Nb2CoGaS2 (Pm)

This crystal was built from Nb2CoAlS2 (Pm; itself made from CoSbS by substitution) by replacing Al by Ga.

PBE: plane-wave DFT (GPAW), gave the structure
PET-OMat-S: machine-learned potential, relaxed for itself

Computing times, on virtual CPUs of a shared server
Method | k-points | One run
PBE (GPAW) | 7×12×9 | 1.9 min on 8 CPUs
PET-OMat-S | n/a | under 1 s on 1 CPU
One run is the wall time to compute the 6-atom cell from scratch, at fixed geometry with those k-points, plus any analysis of its bands, orbitals and charges, which differs between methods.

The density of states is a broadened average over interpolated bands, and can be 20% or more from the value at the Fermi level itself. The properties listed below are for a state with no moment on Co. The formation energy's elemental references include the S8 molecule.

data_Nb2CoGaS2
_symmetry_space_group_name_H-M 'Pm'
_symmetry_Int_Tables_number 6
_cell_length_a 5.038
_cell_length_b 3.347
_cell_length_c 5.985
_cell_angle_alpha 90
_cell_angle_beta 113.08
_cell_angle_gamma 90
loop_
_atom_site_label
_atom_site_fract_x
_atom_site_fract_y
_atom_site_fract_z
Ga1 0.5212 0.5 0.7218
S1 0.8266 0.5 0.4579
S2 0.2258 0 0.2304
Co1 0.1533 0 0.5727
Nb1 0.6624 0 0.1113
Nb2 0.0953 0.5 0.9059

At 0 K, PET-OMat-S finds no imaginary vibration in a supercell of 24 atoms.

Property | Method and value
Formation energy (eV/atom) | PBE gives −0.629, PET-OMat-S gives −0.578
Volume per atom (Å³) | PBE gives 15.47, PET-OMat-S gives 15.61
Bulk modulus (GPa) | PET-OMat-S gives 136
Density of states at E_F (states/eV per atom) | PBE gives 0.43

It has no band gap in PBE, and the states at the Fermi level are mainly Nb d and Co d.